Orthorhombic Ba2CrGaO5 from first principles

The starting structure is that of Sr2ScGaO5 (Ima2), with Sc replaced by Cr, and Sr replaced by Ba.

Method
VASP relaxed the atoms and the lattice in PBE+U, with PBE PAW potentials (O, Cr_pv, Ga_d, Ba_sv_GW), a 520 eV cutoff, Gaussian smearing of 0.05 eV, U = 3.7 eV on Cr d and 4×4×4 k-points along the computed cell's own vectors. r2SCAN was run once at that geometry, with no U, from the same starting spins. Its potential for Cr has the 3p shell in the core. The spins are collinear and spin–orbit coupling is left out, so no moment has an orbital part. An atom's moment is the part within a sphere round it, so the atoms' moments needn't add up to the cell's. In a test, such moments on V to Ni lay typically 0.2 to 0.4 μB from measured ordered moments. In a test, a search of spin orders like the one below ended with antiparallel spins for three in four known antiferromagnets, and with parallel ones for seven in eight ferromagnets.

Computing times, on virtual CPUs of a shared server
Method | k-points | Work | Runs | Total CPU time
PBE+U (VASP) | 4×4×4 | 1 cell of 18 atoms, relaxed | 5 | 1.9 h
r2SCAN (VASP) | 4×4×4 | 1 cell of 18 atoms, fixed geometry | 1 | 47 min
A total includes any relaxation, mostly from another method's geometry, and further runs for band edges, spin states, other properties or references, whose cells and meshes can differ.

The PBE+U formation energy is against the pure elements, each relaxed by the same method but with no U on Cr. It includes the fitted corrections of Wang et al. (2021) that the Materials Project uses: −0.687 eV for each O and −1.999 eV for each Cr. In a test on known compounds, such values lay typically 0.05 eV per atom from measured enthalpies, and over 0.18 in one case of ten. It doesn't show whether the crystal is stable against other compounds.

Results
Net spin moment of the 18-atom cell: PBE+U gives 0.00 μB, r2SCAN gives 0.00 μB
Formation energy: PBE+U gives −2.661 eV/atom
Volume: PBE+U gives 14.88 Å³ per atom

In PBE+U the state given has antiparallel spins that cancel, and a gap at the computed k-points. Its spins started with sizes of 4 μB on Cr. The crystal was first relaxed from a start with parallel spins, and one other pattern of signs was then tried at that geometry. That lay 46 meV per atom of Cr below the first state, so it was relaxed in its turn and is the one given. The first had parallel spins, with a net moment of 6.00 μB for this cell. An order that wasn't tried may lie lower. The relaxation kept the symmetry of the atoms and their starting spins. Any distortions of under 0.02 Å were then averaged out. The crystal started in the space group Ima2 and ended in Imma. That change may belong to this one state at 0 K, and need not be seen in a sample.

Structure
The crystal is orthorhombic (Imma). Its 18-atom cell in extended XYZ format, in Å:
18
Lattice="0 0 5.8576 0 5.9897 0 -7.6331 2.9948 2.9288" pbc="T T T"
O -7.496 7.487 4.462
O -0.137 1.497 1.533
O -0.137 1.497 4.462
O -7.496 7.487 7.391
O -2.121 3.377 2.997
O -5.513 5.608 5.926
O -5.513 3.377 2.997
O -2.121 5.608 5.926
O -3.817 1.497 4.462
O -3.817 1.497 1.533
Cr 0 2.995 2.997
Cr 0 0 0.069
Ga -3.817 6.348 5.926
Ga -3.817 2.637 2.997
Ba -1.78 3.009 5.926
Ba -5.853 5.975 2.997
Ba -5.853 3.009 5.926
Ba -1.78 5.975 2.997

Spin moments in μB, in the same order of atoms:
PBE+U: 0.00 0.00 0.00 0.00 −0.01 −0.01 0.01 0.01 0.00 0.00 2.94 −2.94 0.00 0.00 0.00 0.00 0.00 0.00
r2SCAN: 0.00 0.00 0.00 0.00 0.00 0.00 0.00 0.00 0.00 0.00 2.86 −2.86 0.00 0.00 0.00 0.00 0.00 0.00